Relaxed structures: WRu3

The crystal structure of WRu3 was changed from P63/mmc to Pmm2, Pm-3m or Pmmn. The composition was held, and the atoms and the lattice relaxed within each structure's symmetry.

WRu3 (P63/mmc), relaxed in r2SCAN+SOC:
{"group": "P6_3/mmc", "cell": {"a": 5.471, "c": 4.337}, "sites": [["Ru", "6h", 0.1668, 0.3335, 0.75], ["W", "2c", "1/3", "2/3", 0.25]]}

WRu3 (Pmm2), relaxed in PBEsol:
{"group": "Pmm2", "cell": {"a": 2.743, "b": 4.321, "c": 4.694}, "sites": [["Ru", "1b", 0, 0.5, 0.3387], ["Ru", "1c", 0.5, 0, 0.4909], ["Ru", "1d", 0.5, 0.5, 0.8337], ["W", "1a", 0, 0, 0.0006]]}

WRu3 (Pmm2), relaxed in r2SCAN+SOC:
{"group": "Pmm2", "cell": {"a": 2.76, "b": 4.337, "c": 4.709}, "sites": [["Ru", "1b", 0, 0.5, 0.339], ["Ru", "1c", 0.5, 0, 0.4897], ["Ru", "1d", 0.5, 0.5, 0.8348], ["W", "1a", 0, 0, 0.0005]]}

WRu3 (Pm-3m), relaxed in r2SCAN+SOC:
{"group": "Pm-3m", "cell": {"a": 3.833}, "sites": [["Ru", "3c", 0, 0.5, 0.5], ["W", "1a", 0, 0, 0]]}

WRu3 (Pmmn), relaxed in PBEsol:
{"group": "Pmmn", "origin": 2, "cell": {"a": 4.319, "b": 5.452, "c": 4.719}, "sites": [["Ru", "2b", 0.25, 0.75, 0.1688], ["Ru", "4e", 0.25, 0.0002, 0.6669], ["W", "2a", 0.25, 0.25, 0.1634]]}

WRu3 (Pmmn), relaxed in r2SCAN+SOC:
{"group": "Pmmn", "origin": 2, "cell": {"a": 4.33, "b": 5.479, "c": 4.742}, "sites": [["Ru", "2b", 0.25, 0.75, 0.1682], ["Ru", "4e", 0.25, 0.0001, 0.6671], ["W", "2a", 0.25, 0.25, 0.1623]]}
